Relaxed structures: MgHg3S4

Biaxial strain was applied to MgHg3S4 in the (0001) plane. Positive strain is tensile. Indices refer to the conventional cell of the ordered crystal (R3m). On the cubic axes of the simpler crystal in which Mg and Hg aren't told apart, (0001) is of the type {111}. The atoms and the rest of the lattice relaxed, so that the only stress is the imposed one.

MgHg3S4 (R3m), relaxed in AM05 (VASP):
{"group": "R3m", "cell": {"a": 4.144, "c": 40.285}, "sites": [["Hg", "3a", 0, 0, 0.0021], ["Hg", "3a", 0, 0, 0.2499], ["Hg", "3a", 0, 0, 0.4982], ["Mg", "3a", 0, 0, 0.7491], ["S", "3a", 0, 0, 0.0656], ["S", "3a", 0, 0, 0.3133], ["S", "3a", 0, 0, 0.5616], ["S", "3a", 0, 0, 0.8101]]}

MgHg3S4 (R3m), relaxed in MS0 (VASP):
{"group": "R3m", "cell": {"a": 4.151, "c": 40.409}, "sites": [["Hg", "3a", 0, 0, 0.0025], ["Hg", "3a", 0, 0, 0.2499], ["Hg", "3a", 0, 0, 0.4981], ["Mg", "3a", 0, 0, 0.7491], ["S", "3a", 0, 0, 0.066], ["S", "3a", 0, 0, 0.3133], ["S", "3a", 0, 0, 0.5614], ["S", "3a", 0, 0, 0.8098]]}

MgHg3S4 (R3m), relaxed in BLYP+D3(BJ) (SIESTA):
{"group": "R3m", "cell": {"a": 4.181, "c": 40.824}, "sites": [["Hg", "3a", 0, 0, 0.5024], ["Hg", "3a", 0, 0, 0.7498], ["Hg", "3a", 0, 0, 0.9967], ["Mg", "3a", 0, 0, 0.2512], ["S", "3a", 0, 0, 0.1915], ["S", "3a", 0, 0, 0.4391], ["S", "3a", 0, 0, 0.6864], ["S", "3a", 0, 0, 0.9329]]}

MgHg3S4 (R3m), +0.8% biaxial strain in the (0001) plane, relaxed in HSE06 (VASP):
{"group": "R3m", "cell": {"a": 4.186, "c": 40.217}, "sites": [["Hg", "3a", 0, 0, 0.002], ["Hg", "3a", 0, 0, 0.2496], ["Hg", "3a", 0, 0, 0.4979], ["Mg", "3a", 0, 0, 0.7491], ["S", "3a", 0, 0, 0.066], ["S", "3a", 0, 0, 0.3136], ["S", "3a", 0, 0, 0.5618], ["S", "3a", 0, 0, 0.8101]]}

MgHg3S4 (R3m), +0.8% biaxial strain in the (0001) plane, relaxed in PBEsol (Quantum ESPRESSO):
{"group": "R3m", "cell": {"a": 4.164, "c": 39.813}, "sites": [["Hg", "3a", 0, 0, 0.5022], ["Hg", "3a", 0, 0, 0.7505], ["Hg", "3a", 0, 0, 0.9982], ["Mg", "3a", 0, 0, 0.2511], ["S", "3a", 0, 0, 0.1895], ["S", "3a", 0, 0, 0.4381], ["S", "3a", 0, 0, 0.6864], ["S", "3a", 0, 0, 0.9339]]}

MgHg3S4 (R3m), +0.8% biaxial strain in the (0001) plane, relaxed in r2SCAN (VASP):
{"group": "R3m", "cell": {"a": 4.187, "c": 40.234}, "sites": [["Hg", "3a", 0, 0, 0.5022], ["Hg", "3a", 0, 0, 0.7504], ["Hg", "3a", 0, 0, 0.9978], ["Mg", "3a", 0, 0, 0.2511], ["S", "3a", 0, 0, 0.1902], ["S", "3a", 0, 0, 0.4383], ["S", "3a", 0, 0, 0.6864], ["S", "3a", 0, 0, 0.9337]]}

MgHg3S4 (R3m), +0.8% biaxial strain in the (0001) plane, relaxed in AM05 (VASP):
{"group": "R3m", "cell": {"a": 4.177, "c": 40.012}, "sites": [["Hg", "3a", 0, 0, 0.0018], ["Hg", "3a", 0, 0, 0.2495], ["Hg", "3a", 0, 0, 0.4979], ["Mg", "3a", 0, 0, 0.7489], ["S", "3a", 0, 0, 0.066], ["S", "3a", 0, 0, 0.3136], ["S", "3a", 0, 0, 0.5618], ["S", "3a", 0, 0, 0.8104]]}

MgHg3S4 (R3m), +0.8% biaxial strain in the (0001) plane, relaxed in MS0 (VASP):
{"group": "R3m", "cell": {"a": 4.185, "c": 40.134}, "sites": [["Hg", "3a", 0, 0, 0.5023], ["Hg", "3a", 0, 0, 0.7505], ["Hg", "3a", 0, 0, 0.9979], ["Mg", "3a", 0, 0, 0.251], ["S", "3a", 0, 0, 0.1899], ["S", "3a", 0, 0, 0.4383], ["S", "3a", 0, 0, 0.6864], ["S", "3a", 0, 0, 0.9337]]}

MgHg3S4 (R3m), +0.8% biaxial strain in the (0001) plane, relaxed in BLYP+D3(BJ) (SIESTA):
{"group": "R3m", "cell": {"a": 4.214, "c": 40.485}, "sites": [["Hg", "3a", 0, 0, 0.003], ["Hg", "3a", 0, 0, 0.2497], ["Hg", "3a", 0, 0, 0.4972], ["Mg", "3a", 0, 0, 0.7486], ["S", "3a", 0, 0, 0.0674], ["S", "3a", 0, 0, 0.3139], ["S", "3a", 0, 0, 0.5613], ["S", "3a", 0, 0, 0.809]]}

MgHg3S4 (R3m), +1.6% biaxial strain in the (0001) plane, relaxed in HSE06 (VASP):
{"group": "R3m", "cell": {"a": 4.219, "c": 39.951}, "sites": [["Hg", "3a", 0, 0, 0.5025], ["Hg", "3a", 0, 0, 0.7507], ["Hg", "3a", 0, 0, 0.9983], ["Mg", "3a", 0, 0, 0.2511], ["S", "3a", 0, 0, 0.1896], ["S", "3a", 0, 0, 0.438], ["S", "3a", 0, 0, 0.6861], ["S", "3a", 0, 0, 0.9337]]}

MgHg3S4 (R3m), +1.6% biaxial strain in the (0001) plane, relaxed in PBEsol (Quantum ESPRESSO):
{"group": "R3m", "cell": {"a": 4.197, "c": 39.521}, "sites": [["Hg", "3a", 0, 0, 0.5026], ["Hg", "3a", 0, 0, 0.7509], ["Hg", "3a", 0, 0, 0.9985], ["Mg", "3a", 0, 0, 0.2513], ["S", "3a", 0, 0, 0.1892], ["S", "3a", 0, 0, 0.4379], ["S", "3a", 0, 0, 0.6861], ["S", "3a", 0, 0, 0.9336]]}

MgHg3S4 (R3m), +1.6% biaxial strain in the (0001) plane, relaxed in r2SCAN (VASP):
{"group": "R3m", "cell": {"a": 4.22, "c": 39.944}, "sites": [["Hg", "3a", 0, 0, 0.0018], ["Hg", "3a", 0, 0, 0.2492], ["Hg", "3a", 0, 0, 0.4974], ["Mg", "3a", 0, 0, 0.7488], ["S", "3a", 0, 0, 0.0666], ["S", "3a", 0, 0, 0.3139], ["S", "3a", 0, 0, 0.562], ["S", "3a", 0, 0, 0.8102]]}

MgHg3S4 (R3m), +1.6% biaxial strain in the (0001) plane, relaxed in AM05 (VASP):
{"group": "R3m", "cell": {"a": 4.211, "c": 39.749}, "sites": [["Hg", "3a", 0, 0, 0.5025], ["Hg", "3a", 0, 0, 0.7508], ["Hg", "3a", 0, 0, 0.9984], ["Mg", "3a", 0, 0, 0.2512], ["S", "3a", 0, 0, 0.1893], ["S", "3a", 0, 0, 0.4379], ["S", "3a", 0, 0, 0.6862], ["S", "3a", 0, 0, 0.9338]]}

MgHg3S4 (R3m), +1.6% biaxial strain in the (0001) plane, relaxed in MS0 (VASP):
{"group": "R3m", "cell": {"a": 4.218, "c": 39.871}, "sites": [["Hg", "3a", 0, 0, 0.0018], ["Hg", "3a", 0, 0, 0.2491], ["Hg", "3a", 0, 0, 0.4974], ["Mg", "3a", 0, 0, 0.7489], ["S", "3a", 0, 0, 0.0665], ["S", "3a", 0, 0, 0.3139], ["S", "3a", 0, 0, 0.562], ["S", "3a", 0, 0, 0.8104]]}

MgHg3S4 (R3m), +1.6% biaxial strain in the (0001) plane, relaxed in BLYP+D3(BJ) (SIESTA):
{"group": "R3m", "cell": {"a": 4.248, "c": 40.158}, "sites": [["Hg", "3a", 0, 0, 0.5032], ["Hg", "3a", 0, 0, 0.7507], ["Hg", "3a", 0, 0, 0.9974], ["Mg", "3a", 0, 0, 0.2516], ["S", "3a", 0, 0, 0.1907], ["S", "3a", 0, 0, 0.4384], ["S", "3a", 0, 0, 0.6858], ["S", "3a", 0, 0, 0.9323]]}

MgHg3S4 (R3m), +2.4% biaxial strain in the (0001) plane, relaxed in HSE06 (VASP):
{"group": "R3m", "cell": {"a": 4.253, "c": 39.714}, "sites": [["Hg", "3a", 0, 0, 0.0015], ["Hg", "3a", 0, 0, 0.249], ["Hg", "3a", 0, 0, 0.4973], ["Mg", "3a", 0, 0, 0.7488], ["S", "3a", 0, 0, 0.0665], ["S", "3a", 0, 0, 0.3141], ["S", "3a", 0, 0, 0.5623], ["S", "3a", 0, 0, 0.8106]]}

MgHg3S4 (R3m), +2.4% biaxial strain in the (0001) plane, relaxed in PBEsol (Quantum ESPRESSO):
{"group": "R3m", "cell": {"a": 4.23, "c": 39.237}, "sites": [["Hg", "3a", 0, 0, 0.503], ["Hg", "3a", 0, 0, 0.7513], ["Hg", "3a", 0, 0, 0.9987], ["Mg", "3a", 0, 0, 0.2515], ["S", "3a", 0, 0, 0.1889], ["S", "3a", 0, 0, 0.4376], ["S", "3a", 0, 0, 0.6858], ["S", "3a", 0, 0, 0.9332]]}

MgHg3S4 (R3m), +2.4% biaxial strain in the (0001) plane, relaxed in r2SCAN (VASP):
{"group": "R3m", "cell": {"a": 4.253, "c": 39.663}, "sites": [["Hg", "3a", 0, 0, 0.0015], ["Hg", "3a", 0, 0, 0.2489], ["Hg", "3a", 0, 0, 0.4971], ["Mg", "3a", 0, 0, 0.7487], ["S", "3a", 0, 0, 0.0669], ["S", "3a", 0, 0, 0.3142], ["S", "3a", 0, 0, 0.5623], ["S", "3a", 0, 0, 0.8105]]}

MgHg3S4 (R3m), +2.4% biaxial strain in the (0001) plane, relaxed in AM05 (VASP):
{"group": "R3m", "cell": {"a": 4.244, "c": 39.495}, "sites": [["Hg", "3a", 0, 0, 0.5028], ["Hg", "3a", 0, 0, 0.7511], ["Hg", "3a", 0, 0, 0.9987], ["Mg", "3a", 0, 0, 0.2513], ["S", "3a", 0, 0, 0.189], ["S", "3a", 0, 0, 0.4377], ["S", "3a", 0, 0, 0.6859], ["S", "3a", 0, 0, 0.9335]]}

MgHg3S4 (R3m), +2.4% biaxial strain in the (0001) plane, relaxed in MS0 (VASP):
{"group": "R3m", "cell": {"a": 4.251, "c": 39.617}, "sites": [["Hg", "3a", 0, 0, 0.5029], ["Hg", "3a", 0, 0, 0.7512], ["Hg", "3a", 0, 0, 0.9984], ["Mg", "3a", 0, 0, 0.2513], ["S", "3a", 0, 0, 0.1893], ["S", "3a", 0, 0, 0.4378], ["S", "3a", 0, 0, 0.6859], ["S", "3a", 0, 0, 0.9332]]}

MgHg3S4 (R3m), +2.4% biaxial strain in the (0001) plane, relaxed in BLYP+D3(BJ) (SIESTA):
{"group": "R3m", "cell": {"a": 4.281, "c": 39.833}, "sites": [["Hg", "3a", 0, 0, 0.0022], ["Hg", "3a", 0, 0, 0.2489], ["Hg", "3a", 0, 0, 0.4965], ["Mg", "3a", 0, 0, 0.7482], ["S", "3a", 0, 0, 0.0681], ["S", "3a", 0, 0, 0.3145], ["S", "3a", 0, 0, 0.562], ["S", "3a", 0, 0, 0.8097]]}

MgHg3S4 (R3m), +2.4% biaxial strain in the (0001) plane, other dimensions held, relaxed in HSE06 (VASP):
{"group": "R3m", "cell": {"a": 4.253, "c": 40.485}, "sites": [["Hg", "3a", 0, 0, 0.0017], ["Hg", "3a", 0, 0, 0.2494], ["Hg", "3a", 0, 0, 0.4978], ["Mg", "3a", 0, 0, 0.7492], ["S", "3a", 0, 0, 0.0659], ["S", "3a", 0, 0, 0.3137], ["S", "3a", 0, 0, 0.5619], ["S", "3a", 0, 0, 0.8104]]}

MgHg3S4 (R3m), +2.4% biaxial strain in the (0001) plane, other dimensions held, relaxed in PBEsol (Quantum ESPRESSO):
{"group": "R3m", "cell": {"a": 4.23, "c": 40.115}, "sites": [["Hg", "3a", 0, 0, 0.5023], ["Hg", "3a", 0, 0, 0.7507], ["Hg", "3a", 0, 0, 0.9985], ["Mg", "3a", 0, 0, 0.251], ["S", "3a", 0, 0, 0.1892], ["S", "3a", 0, 0, 0.438], ["S", "3a", 0, 0, 0.6863], ["S", "3a", 0, 0, 0.934]]}

MgHg3S4 (R3m), +2.4% biaxial strain in the (0001) plane, other dimensions held, relaxed in r2SCAN (VASP):
{"group": "R3m", "cell": {"a": 4.253, "c": 40.532}, "sites": [["Hg", "3a", 0, 0, 0.0019], ["Hg", "3a", 0, 0, 0.2494], ["Hg", "3a", 0, 0, 0.4977], ["Mg", "3a", 0, 0, 0.749], ["S", "3a", 0, 0, 0.0663], ["S", "3a", 0, 0, 0.3137], ["S", "3a", 0, 0, 0.5618], ["S", "3a", 0, 0, 0.8101]]}

MgHg3S4 (R3m), +2.4% biaxial strain in the (0001) plane, other dimensions held, relaxed in AM05 (VASP):
{"group": "R3m", "cell": {"a": 4.244, "c": 40.284}, "sites": [["Hg", "3a", 0, 0, 0.5022], ["Hg", "3a", 0, 0, 0.7506], ["Hg", "3a", 0, 0, 0.9984], ["Mg", "3a", 0, 0, 0.251], ["S", "3a", 0, 0, 0.1893], ["S", "3a", 0, 0, 0.438], ["S", "3a", 0, 0, 0.6863], ["S", "3a", 0, 0, 0.9341]]}

MgHg3S4 (R3m), +2.4% biaxial strain in the (0001) plane, other dimensions held, relaxed in MS0 (VASP):
{"group": "R3m", "cell": {"a": 4.251, "c": 40.408}, "sites": [["Hg", "3a", 0, 0, 0.5024], ["Hg", "3a", 0, 0, 0.7507], ["Hg", "3a", 0, 0, 0.9981], ["Mg", "3a", 0, 0, 0.2509], ["S", "3a", 0, 0, 0.1897], ["S", "3a", 0, 0, 0.4382], ["S", "3a", 0, 0, 0.6863], ["S", "3a", 0, 0, 0.9338]]}

MgHg3S4 (R3m), +2.4% biaxial strain in the (0001) plane, other dimensions held, relaxed in BLYP+D3(BJ) (SIESTA):
{"group": "R3m", "cell": {"a": 4.281, "c": 40.821}, "sites": [["Hg", "3a", 0, 0, 0.0026], ["Hg", "3a", 0, 0, 0.2495], ["Hg", "3a", 0, 0, 0.4972], ["Mg", "3a", 0, 0, 0.7487], ["S", "3a", 0, 0, 0.0673], ["S", "3a", 0, 0, 0.314], ["S", "3a", 0, 0, 0.5615], ["S", "3a", 0, 0, 0.8093]]}
